Triclinic HfTiTa2Se8 from first principles

This crystal was derived from ZrTaSe4 (C2/m) by replacing Zr by Ti, then replacing 50% of the Ti by Hf in an ordered pattern.

Method
Structure relaxed by r2SCAN+rVV10 in the program VASP. Relaxed separately: rev-vdW-DF2 (VASP).

Computing times, on virtual CPUs of a shared Intel Xeon server
Method | k-points | One run
r2SCAN+rVV10 (VASP) | 6×6×5 | not given
rev-vdW-DF2 (VASP) | 6×6×5 | not given
mBEEF (VASP) | 6×6×5 | not given
PBEsol+DMFT (w2dynamics) | 6×6×6 | 13 min on 16 CPUs
One run is the wall time to compute the 12-atom cell from scratch, at fixed geometry with those k-points, plus any analysis of its bands, orbitals and charges, which differs between methods. DMFT's k-points and times are for primitive cells, which can have fewer atoms, and one run covers its bands and all the iterations of its loop.

The density of states is a broadened average over interpolated bands, and can be 20% or more from the value at the Fermi level itself.

Structure
data_HfTiTa2Se8
_symmetry_space_group_name_H-M 'P-1'
_symmetry_Int_Tables_number 2
_cell_length_a 7.13
_cell_length_b 7.15
_cell_length_c 7.166
_cell_angle_alpha 60.22
_cell_angle_beta 75.59
_cell_angle_gamma 60.09
loop_
_atom_site_label
_atom_site_fract_x
_atom_site_fract_y
_atom_site_fract_z
Se1 0.8304 0.2093 0.2594
Se2 0.3344 0.2049 0.253
Se3 0.1715 0.2964 0.745
Se4 0.3404 0.7039 0.2544
Hf1 0 0 0
Ti1 0.5 0 0
Ta1 0.5 0.5 0
Ta2 0 0.5 0

Properties
Property | r2SCAN+rVV10 | rev-vdW-DF2
Formation energy (eV/atom) | −1.156 | −1.011
Volume per atom (Å³) | 22.90 | 22.43
Density of states within 0.4 eV of E_F (states/eV per atom) | 0.42 | 0.45

It has no band gap in r2SCAN+rVV10, and the states at the Fermi level are mainly Ta d and Ti d. Dynamical mean-field theory (PBEsol+DMFT in w2dynamics; U = 3.7 eV and J = 0.57 eV on Ti d; a static U of 3 eV on Se p) describes the paramagnet at 600 K. Such results depend on U and J, and some true Mott insulators stay metals. The paramagnet is a Fermi liquid. It has a mass enhancement of 1.1 and no large unscreened d moment.